Relaxed structures: BaSrHgAs2

In BaSrHgAs2, every As atom was replaced by P, Sb or Bi. Each began in the structure of BaSrHgAs2, and the atoms and the lattice relaxed within its symmetry.

BaSrHgP2 (P3m1), held on the lattice of BaSrHgAs2, relaxed in PBEsol (VASP):
{"group": "P3m1", "cell": {"a": 4.608, "c": 8.151}, "sites": [["Ba", "1b", "1/3", "2/3", 0.2877], ["Hg", "1a", 0, 0, 0.9464], ["P", "1a", 0, 0, 0.5355], ["P", "1c", "2/3", "1/3", 0.0163], ["Sr", "1b", "1/3", "2/3", 0.7141]]}
